Crystal record: B3InN2As2 (P3m1)

This crystal was built from Ga3AlN2P2 (P3m1; itself made from GaN by substitution) by replacing Ga by B, then replacing P by As, then replacing Al by In.

Method
The geometry is from PBEsol (GPAW, 850 eV cutoff) under symmetry constraints. Values from the machine-learned potential PET-OMAD-S follow a separate relaxation.

Computing times, on virtual CPUs of a shared server
Method | k-points | One run
PBEsol (GPAW) | 13×13×3 | 4.6 min on 2 CPUs
r2SCAN (VASP) | 13×13×3 | not given
PET-OMAD-S | n/a | under 1 s on 1 CPU
One run is the wall time to compute the 8-atom cell from scratch, at fixed geometry with those k-points, plus any analysis of its bands, orbitals and charges, which differs between methods.

A machine-learned potential finds that this structure, once disturbed, distorts and gains at least 243 meV per atom. The density of states is a broadened average over interpolated bands, and can be 20% or more from the value at the Fermi level itself.

Structure
data_B3InN2As2
_symmetry_space_group_name_H-M 'P3m1'
_symmetry_Int_Tables_number 156
_cell_length_a 3.229
_cell_length_b 3.229
_cell_length_c 10.842
_cell_angle_alpha 90
_cell_angle_beta 90
_cell_angle_gamma 120
loop_
_atom_site_label
_atom_site_fract_x
_atom_site_fract_y
_atom_site_fract_z
N1 0.6667 0.3333 0.4405
N2 0.6667 0.3333 0.8925
In1 0.3333 0.6667 0.9826
As1 0.3333 0.6667 0.2223
As2 0.3333 0.6667 0.6758
B1 0.6667 0.3333 0.2961
B2 0.3333 0.6667 0.4872
B3 0.6667 0.3333 0.7529

Properties
Method | Formation energy (eV/atom) | Volume per atom (Å³) | Density of states at E_F (states/eV per atom)
PBEsol | 0.132 | 12.24 | 0.06
PET-OMAD-S | 0.110 | 12.29 | n/a

It has no band gap in PBEsol.

Stability
At 0 K, PET-OMAD-S finds it unstable, with imaginary vibration at the zone centre (down to 37i cm⁻¹). In PBEsol it is unstable against its elements.